Computed properties of Ta3Nb4N7 (C2/m)

The starting structure is that of NbN (Fm-3m), with 3/7 of the Nb replaced by Ta in one ordered arrangement.

We optimised the atoms and lattice with plane-wave PBEsol in VASP, keeping the symmetry. For comparison we relaxed it with the machine-learned potential PET-OMAD-S.

Computing times, on virtual CPUs of a shared server
Method | k-points | One run
PBEsol (VASP) | 9×9×4 | 3 min on 12 CPUs
r2SCAN (VASP) | 9×9×4 | 5.2 min on 12 CPUs
PET-OMAD-S | n/a | under 1 s on 1 CPU
One run is the wall time to compute the 14-atom cell from scratch, at fixed geometry with those k-points, plus any analysis of its bands, orbitals and charges, which differs between methods.

A machine-learned potential finds that this structure, once disturbed, distorts and gains at least 50 meV per atom. The density of states is a broadened average over interpolated bands, and can be 20% or more from the value at the Fermi level itself. The k-mesh alone can make changes of about 3% in the density of states, so its trend here is hardly resolved.

Monoclinic, C2/m (No. 12), with a = 13.388 Å, b = 3.091 Å, c = 7.678 Å, β = 112.1°
N 4i (0.1465, 0, 0.444), 4i (0.4306, 0, 0.294), 4i (0.7103, 0, 0.121), 2a (0, 0, 0)
Nb 4i (0.2755, 0, 0.339), 4i (0.5775, 0, 0.223)
Ta 2c (0, 0, 1/2), 4i (0.8646, 0, 0.086)

At 0 K, PET-OMAD-S finds it unstable, with imaginary vibration at the zone centre (down to 84i cm⁻¹).

Method | Formation energy (eV/atom) | Volume per atom (Å³) | Bulk modulus (GPa) | Density of states within 0.4 eV of E_F (states/eV per atom)
PBEsol | −1.172 | 10.52 | n/a | 0.39
PET-OMAD-S | −1.161 | 10.51 | 299 | n/a

It has no band gap in PBEsol, and the states at the Fermi level are mainly Nb d and Ta d. Local-orbital LDA in the program SIESTA disagrees on the formation energy, giving −1.603 eV/atom.